Relaxed structures: Ni8In

Films of Ni8In were cut with (100) or (110) faces. Each has the bulk's composition, and bare surfaces. Indices refer to the conventional cell of the ordered crystal (I4/mmm). On the cubic axes of the simpler crystal in which Ni and In aren't told apart, (100) is of the type {110} and (110) is of the type {100}. The in-plane lattice was held at the bulk's, and all atoms relaxed.

Ni8In (I4/mmm), spin-polarized, relaxed in r2SCAN (VASP):
{"group": "I4/mmm", "cell": {"a": 7.599, "c": 3.578}, "sites": [["In", "2a", 0, 0, 0], ["Ni", "8h", 0.1753, 0.1753, 0.5], ["Ni", "8i", 0, 0.3416, 0]]}

Ni8In (I4/mmm), spin-polarized, relaxed in PBEsol (Quantum ESPRESSO):
{"group": "I4/mmm", "cell": {"a": 7.558, "c": 3.556}, "sites": [["In", "2a", 0, 0, 0], ["Ni", "8h", 0.1751, 0.1751, 0.5], ["Ni", "8i", 0, 0.3412, 0]]}

The (100) surface of Ni8In (I4/mmm), 7.6 Å film, spin-polarized, relaxed in r2SCAN (VASP):
18
Lattice="7.5988 0 0 0 3.5781 0 0 0 19.4297" pbc="T T F"
Ni 2.312 0 6.637
Ni 5.287 0 6.637
Ni 0 0 6.804
In 3.799 1.789 7.595
Ni 1.187 1.789 7.879
Ni 6.412 1.789 7.879
Ni 0 0 9.131
Ni 2.477 0 9.098
Ni 5.121 0 9.098
Ni 1.322 1.789 10.332
Ni 3.799 1.789 10.299
Ni 6.277 1.789 10.332
Ni 2.613 0 11.55
Ni 4.986 0 11.55
In 0 0 11.834
Ni 3.799 1.789 12.626
Ni 1.487 1.789 12.793
Ni 6.111 1.789 12.793

The (100) surface of Ni8In (I4/mmm), 7.6 Å film, spin-polarized, relaxed in PBEsol (Quantum ESPRESSO):
18
Lattice="7.5576 0 0 0 3.5557 0 0 0 19.4297" pbc="T T F"
Ni 2.286 0 6.638
Ni 5.272 0 6.638
Ni 0 0 6.831
In 3.779 1.778 7.586
Ni 1.185 1.778 7.904
Ni 6.373 1.778 7.904
Ni 2.463 0 9.095
Ni 5.094 0 9.095
Ni 0 0 9.171
Ni 1.315 1.778 10.334
Ni 3.779 1.778 10.259
Ni 6.242 1.778 10.334
Ni 2.594 0 11.526
Ni 4.963 0 11.526
In 0 0 11.843
Ni 3.779 1.778 12.598
Ni 1.493 1.778 12.792
Ni 6.064 1.778 12.792

The (110) surface of Ni8In (I4/mmm), 10.7 Å film, spin-polarized, relaxed in r2SCAN (VASP):
18
Lattice="3.5781 0 0 -1.7891 5.3732 0 0 0 22.0929" pbc="T T F"
Ni 0 0 6.507
Ni 1.789 1.864 6.596
Ni 0 3.509 6.596
Ni 0 1.879 8.33
Ni 1.789 3.494 8.33
In 1.789 0 8.367
Ni 0 0 10.24
Ni 1.789 1.835 10.199
Ni 0 3.538 10.199
Ni 1.789 0 11.853
Ni 0 1.835 11.894
Ni 1.789 3.538 11.894
In 0 0 13.726
Ni 1.789 1.879 13.762
Ni 0 3.494 13.762
Ni 0 1.864 15.497
Ni 1.789 3.509 15.497
Ni 1.789 0 15.586

The (110) surface of Ni8In (I4/mmm), 10.7 Å film, spin-polarized, relaxed in PBEsol (Quantum ESPRESSO):
18
Lattice="3.5557 0 0 -1.7779 5.344 0 0 0 22.0929" pbc="T T F"
Ni 0 0 6.535
Ni 1.778 1.852 6.608
Ni 0 3.492 6.608
In 1.778 0 8.371
Ni 0 1.867 8.353
Ni 1.778 3.477 8.353
Ni 0 0 10.24
Ni 1.778 1.824 10.199
Ni 0 3.52 10.199
Ni 1.778 0 11.852
Ni 0 1.824 11.894
Ni 1.778 3.52 11.894
In 0 0 13.722
Ni 1.778 1.867 13.74
Ni 0 3.477 13.74
Ni 0 1.852 15.485
Ni 1.778 3.492 15.485
Ni 1.778 0 15.558
